Relaxed structures: LaZn2GaAl

Biaxial strain was applied to LaZn2GaAl in the (001) plane. Positive strain is tensile. Indices refer to the conventional cell of the ordered crystal (Imm2). On the tetragonal axes of the simpler crystal in which Zn and Ga aren't told apart, (001) is of the type {001}. The atoms and the rest of the lattice relaxed, so that the only stress is the imposed one.

LaZn2GaAl (Imm2), -0.5% biaxial strain in the (001) plane, relaxed in r2SCAN (VASP):
{"group": "Imm2", "cell": {"a": 4.223, "b": 4.239, "c": 10.896}, "sites": [["Al", "2b", 0, 0.5, 0.7507], ["Ga", "2a", 0, 0, 0.3908], ["La", "2a", 0, 0, 0.0009], ["Zn", "2a", 0, 0, 0.62], ["Zn", "2b", 0, 0.5, 0.2518]]}

LaZn2GaAl (Imm2), -0.5% biaxial strain in the (001) plane, relaxed in PBEsol (GPAW):
{"group": "Imm2", "cell": {"a": 4.191, "b": 4.201, "c": 10.846}, "sites": [["Al", "2b", 0, 0.5, 0.7499], ["Ga", "2a", 0, 0, 0.3927], ["La", "2a", 0, 0, 0], ["Zn", "2a", 0, 0, 0.6201], ["Zn", "2b", 0, 0.5, 0.2515]]}

LaZn2GaAl (Imm2), +0.5% biaxial strain in the (001) plane, relaxed in r2SCAN (VASP):
{"group": "Imm2", "cell": {"a": 4.265, "b": 4.282, "c": 10.781}, "sites": [["Al", "2b", 0, 0.5, 0.7506], ["Ga", "2a", 0, 0, 0.3902], ["La", "2a", 0, 0, 0.0012], ["Zn", "2a", 0, 0, 0.621], ["Zn", "2b", 0, 0.5, 0.2513]]}

LaZn2GaAl (Imm2), +0.5% biaxial strain in the (001) plane, relaxed in PBEsol (GPAW):
{"group": "Imm2", "cell": {"a": 4.233, "b": 4.243, "c": 10.733}, "sites": [["Al", "2b", 0, 0.5, 0.7497], ["Ga", "2a", 0, 0, 0.392], ["La", "2a", 0, 0, 0.0001], ["Zn", "2a", 0, 0, 0.6212], ["Zn", "2b", 0, 0.5, 0.2512]]}

LaZn2GaAl (Imm2), +1% biaxial strain in the (001) plane, relaxed in r2SCAN (VASP):
{"group": "Imm2", "cell": {"a": 4.286, "b": 4.303, "c": 10.73}, "sites": [["Al", "2b", 0, 0.5, 0.7506], ["Ga", "2a", 0, 0, 0.3899], ["La", "2a", 0, 0, 0.0011], ["Zn", "2a", 0, 0, 0.6215], ["Zn", "2b", 0, 0.5, 0.2511]]}

LaZn2GaAl (Imm2), +1% biaxial strain in the (001) plane, relaxed in PBEsol (GPAW):
{"group": "Imm2", "cell": {"a": 4.254, "b": 4.265, "c": 10.675}, "sites": [["Al", "2b", 0, 0.5, 0.7495], ["Ga", "2a", 0, 0, 0.3917], ["La", "2a", 0, 0, 0], ["Zn", "2a", 0, 0, 0.6219], ["Zn", "2b", 0, 0.5, 0.2511]]}

LaZn2GaAl (Imm2), +1% biaxial strain in the (001) plane, other dimensions held, relaxed in r2SCAN (VASP):
{"group": "Imm2", "cell": {"a": 4.286, "b": 4.303, "c": 10.842}, "sites": [["Al", "2b", 0, 0.5, 0.7506], ["Ga", "2a", 0, 0, 0.3901], ["La", "2a", 0, 0, 0.0013], ["Zn", "2a", 0, 0, 0.621], ["Zn", "2b", 0, 0.5, 0.2512]]}

LaZn2GaAl (Imm2), +1% biaxial strain in the (001) plane, other dimensions held, relaxed in PBEsol (GPAW):
{"group": "Imm2", "cell": {"a": 4.254, "b": 4.265, "c": 10.79}, "sites": [["Al", "2b", 0, 0.5, 0.7497], ["Ga", "2a", 0, 0, 0.392], ["La", "2a", 0, 0, 0], ["Zn", "2a", 0, 0, 0.6213], ["Zn", "2b", 0, 0.5, 0.2512]]}
